Relaxed structures: Y5Si3

In Y5Si3, one Si atom in 12 was replaced by Ga, As or Pb. All runs used one cell of 32 atoms, in which the atoms and the lattice relaxed.

Y5Si3 (P63/mcm), relaxed in r2SCAN (our DFT code):
{"group": "P6_3/mcm", "cell": {"a": 8.455, "c": 6.4}, "sites": [["Si", "6g", 0, 0.3938, 0.75], ["Y", "4d", "1/3", "2/3", 0], ["Y", "6g", 0, 0.2435, 0.25]]}

Y5Si3 (P63/mcm), relaxed in HSE06 (our DFT code):
{"group": "P6_3/mcm", "cell": {"a": 8.436, "c": 6.382}, "sites": [["Si", "6g", 0, 0.3945, 0.75], ["Y", "4d", "1/3", "2/3", 0], ["Y", "6g", 0, 0.243, 0.25]]}

Y5Si3 (P63/mcm), relaxed in LDA (CP2K):
{"group": "P6_3/mcm", "cell": {"a": 8.302, "c": 6.218}, "sites": [["Si", "6g", 0, 0.3943, 0.75], ["Y", "4d", "1/3", "2/3", 0], ["Y", "6g", 0, 0.2441, 0.25]]}

Ga substituting for Si in Y5Si3 (P63/mcm), 1 in 12, relaxed in r2SCAN (our DFT code):
{"group": "Amm2", "cell": {"a": 12.853, "b": 14.655, "c": 8.461}, "sites": [["Ga", "2b", 0.5, 0, 0.6024], ["Si", "2a", 0, 0, 0.606], ["Si", "4c", 0.2504, 0, 0.3947], ["Si", "4d", 0, 0.1969, 0.197], ["Si", "4e", 0.5, 0.1974, 0.1969], ["Si", "8f", 0.2487, 0.1971, 0.8034], ["Y", "2a", 0, 0, 0.243], ["Y", "2b", 0.5, 0, 0.2414], ["Y", "4c", 0.2488, 0, 0.7574], ["Y", "4d", 0, 0.122, 0.8783], ["Y", "4e", 0.5, 0.1214, 0.8779], ["Y", "8f", 0.1243, 0.1662, 0.5], ["Y", "8f", 0.2488, 0.1217, 0.1222], ["Y", "8f", 0.3744, 0.1673, 0.5002]]}

Ga substituting for Si in Y5Si3 (P63/mcm), 1 in 12, relaxed in PBEsol (our DFT code):
{"group": "Amm2", "cell": {"a": 12.622, "b": 14.521, "c": 8.381}, "sites": [["Ga", "2b", 0.5, 0, 0.6019], ["Si", "2a", 0, 0, 0.6052], ["Si", "4c", 0.2506, 0, 0.3953], ["Si", "4d", 0, 0.1973, 0.1974], ["Si", "4e", 0.5, 0.1978, 0.1976], ["Si", "8f", 0.2487, 0.1974, 0.8029], ["Y", "2a", 0, 0, 0.2432], ["Y", "2b", 0.5, 0, 0.2417], ["Y", "4c", 0.248, 0, 0.7569], ["Y", "4d", 0, 0.1221, 0.8781], ["Y", "4e", 0.5, 0.1219, 0.8783], ["Y", "8f", 0.1245, 0.1663, 0.4999], ["Y", "8f", 0.2487, 0.1219, 0.1223], ["Y", "8f", 0.3743, 0.1677, 0.5001]]}

Ga substituting for Si in Y5Si3 (P63/mcm), 1 in 12, relaxed in HSE06 (our DFT code):
{"group": "Amm2", "cell": {"a": 12.824, "b": 14.627, "c": 8.445}, "sites": [["Ga", "2b", 0.5, 0, 0.6017], ["Si", "2a", 0, 0, 0.6054], ["Si", "4c", 0.2501, 0, 0.3953], ["Si", "4d", 0, 0.1972, 0.1974], ["Si", "4e", 0.5, 0.1978, 0.1972], ["Si", "8f", 0.2485, 0.1975, 0.8031], ["Y", "2a", 0, 0, 0.2426], ["Y", "2b", 0.5, 0, 0.2405], ["Y", "4c", 0.2487, 0, 0.758], ["Y", "4d", 0, 0.1217, 0.8786], ["Y", "4e", 0.5, 0.1211, 0.8782], ["Y", "8f", 0.1241, 0.1662, 0.5001], ["Y", "8f", 0.2486, 0.1214, 0.1219], ["Y", "8f", 0.3743, 0.1674, 0.4999]]}

As substituting for Si in Y5Si3 (P63/mcm), 1 in 12, relaxed in r2SCAN (our DFT code):
{"group": "Amm2", "cell": {"a": 12.758, "b": 14.65, "c": 8.456}, "sites": [["As", "2b", 0.5, 0, 0.6101], ["Si", "2a", 0, 0, 0.607], ["Si", "4c", 0.2494, 0, 0.3928], ["Si", "4d", 0, 0.1968, 0.1968], ["Si", "4e", 0.5, 0.1967, 0.1971], ["Si", "8f", 0.2512, 0.1965, 0.8028], ["Y", "2a", 0, 0, 0.2442], ["Y", "2b", 0.5, 0, 0.2429], ["Y", "4c", 0.2478, 0, 0.7559], ["Y", "4d", 0, 0.1219, 0.8783], ["Y", "4e", 0.5, 0.1231, 0.8803], ["Y", "8f", 0.1253, 0.167, 0.5], ["Y", "8f", 0.2505, 0.1219, 0.1216], ["Y", "8f", 0.3746, 0.1676, 0.4991]]}

As substituting for Si in Y5Si3 (P63/mcm), 1 in 12, relaxed in PBEsol (our DFT code):
{"group": "Amm2", "cell": {"a": 12.537, "b": 14.509, "c": 8.374}, "sites": [["As", "2b", 0.5, 0, 0.609], ["Si", "2a", 0, 0, 0.6058], ["Si", "4c", 0.2491, 0, 0.3939], ["Si", "4d", 0, 0.1973, 0.1974], ["Si", "4e", 0.5, 0.1973, 0.1976], ["Si", "8f", 0.2512, 0.1971, 0.8023], ["Y", "2a", 0, 0, 0.2441], ["Y", "2b", 0.5, 0, 0.2428], ["Y", "4c", 0.2483, 0, 0.7561], ["Y", "4d", 0, 0.1218, 0.8783], ["Y", "4e", 0.5, 0.123, 0.8802], ["Y", "8f", 0.1252, 0.1671, 0.5], ["Y", "8f", 0.2506, 0.1219, 0.1215], ["Y", "8f", 0.3747, 0.1673, 0.4991]]}

As substituting for Si in Y5Si3 (P63/mcm), 1 in 12, relaxed in HSE06 (our DFT code):
{"group": "Amm2", "cell": {"a": 12.722, "b": 14.616, "c": 8.435}, "sites": [["As", "2b", 0.5, 0, 0.6092], ["Si", "2a", 0, 0, 0.6063], ["Si", "4c", 0.2497, 0, 0.3935], ["Si", "4d", 0, 0.1972, 0.1971], ["Si", "4e", 0.5, 0.197, 0.1974], ["Si", "8f", 0.2511, 0.1968, 0.8024], ["Y", "2a", 0, 0, 0.2436], ["Y", "2b", 0.5, 0, 0.2424], ["Y", "4c", 0.2478, 0, 0.7565], ["Y", "4d", 0, 0.1216, 0.8785], ["Y", "4e", 0.5, 0.1229, 0.8805], ["Y", "8f", 0.1253, 0.1669, 0.4999], ["Y", "8f", 0.2505, 0.1217, 0.1214], ["Y", "8f", 0.3747, 0.1677, 0.4991]]}

Pb substituting for Si in Y5Si3 (P63/mcm), 1 in 12, relaxed in r2SCAN (our DFT code):
{"group": "Amm2", "cell": {"a": 12.846, "b": 14.745, "c": 8.496}, "sites": [["Pb", "2b", 0.5, 0, 0.6038], ["Si", "2a", 0, 0, 0.6078], ["Si", "4c", 0.2509, 0, 0.3938], ["Si", "4d", 0, 0.1964, 0.1964], ["Si", "4e", 0.5, 0.1974, 0.1986], ["Si", "8f", 0.2475, 0.1963, 0.803], ["Y", "2a", 0, 0, 0.2436], ["Y", "2b", 0.5, 0, 0.2345], ["Y", "4c", 0.2471, 0, 0.7573], ["Y", "4d", 0, 0.1225, 0.8782], ["Y", "4e", 0.5, 0.1252, 0.8847], ["Y", "8f", 0.1241, 0.1651, 0.5004], ["Y", "8f", 0.247, 0.1215, 0.1227], ["Y", "8f", 0.3722, 0.173, 0.4969]]}

Pb substituting for Si in Y5Si3 (P63/mcm), 1 in 12, relaxed in PBEsol (our DFT code):
{"group": "Amm2", "cell": {"a": 12.622, "b": 14.605, "c": 8.414}, "sites": [["Pb", "2b", 0.5, 0, 0.6024], ["Si", "2a", 0, 0, 0.607], ["Si", "4c", 0.2521, 0, 0.3951], ["Si", "4d", 0, 0.1971, 0.1968], ["Si", "4e", 0.5, 0.1977, 0.1996], ["Si", "8f", 0.2469, 0.1967, 0.8023], ["Y", "2a", 0, 0, 0.2433], ["Y", "2b", 0.5, 0, 0.2339], ["Y", "4c", 0.2467, 0, 0.7575], ["Y", "4d", 0, 0.1226, 0.8782], ["Y", "4e", 0.5, 0.1252, 0.8848], ["Y", "8f", 0.1242, 0.1648, 0.5001], ["Y", "8f", 0.2472, 0.1215, 0.1228], ["Y", "8f", 0.3721, 0.1737, 0.4971]]}

Pb substituting for Si in Y5Si3 (P63/mcm), 1 in 12, relaxed in HSE06 (our DFT code):
{"group": "Amm2", "cell": {"a": 12.811, "b": 14.711, "c": 8.476}, "sites": [["Pb", "2b", 0.5, 0, 0.6031], ["Si", "2a", 0, 0, 0.6071], ["Si", "4c", 0.2509, 0, 0.3944], ["Si", "4d", 0, 0.1968, 0.1968], ["Si", "4e", 0.5, 0.1977, 0.1988], ["Si", "8f", 0.2474, 0.1967, 0.8027], ["Y", "2a", 0, 0, 0.243], ["Y", "2b", 0.5, 0, 0.2343], ["Y", "4c", 0.2472, 0, 0.7577], ["Y", "4d", 0, 0.1223, 0.8785], ["Y", "4e", 0.5, 0.1248, 0.8849], ["Y", "8f", 0.1241, 0.165, 0.5006], ["Y", "8f", 0.2471, 0.1213, 0.1224], ["Y", "8f", 0.3722, 0.173, 0.4969]]}

Pb substituting for Si in Y5Si3 (P63/mcm), 1 in 12, relaxed in LDA (CP2K):
{"group": "Amm2", "cell": {"a": 12.479, "b": 14.471, "c": 8.337}, "sites": [["Pb", "2b", 0.5, 0, 0.6029], ["Si", "2a", 0, 0, 0.6073], ["Si", "4c", 0.2521, 0, 0.3947], ["Si", "4d", 0, 0.1969, 0.1966], ["Si", "4e", 0.5, 0.1975, 0.1995], ["Si", "8f", 0.247, 0.1965, 0.8025], ["Y", "2a", 0, 0, 0.2436], ["Y", "2b", 0.5, 0, 0.235], ["Y", "4c", 0.247, 0, 0.757], ["Y", "4d", 0, 0.1228, 0.878], ["Y", "4e", 0.5, 0.1252, 0.8842], ["Y", "8f", 0.1243, 0.1648, 0.5], ["Y", "8f", 0.2474, 0.1217, 0.1229], ["Y", "8f", 0.3722, 0.1733, 0.4974]]}
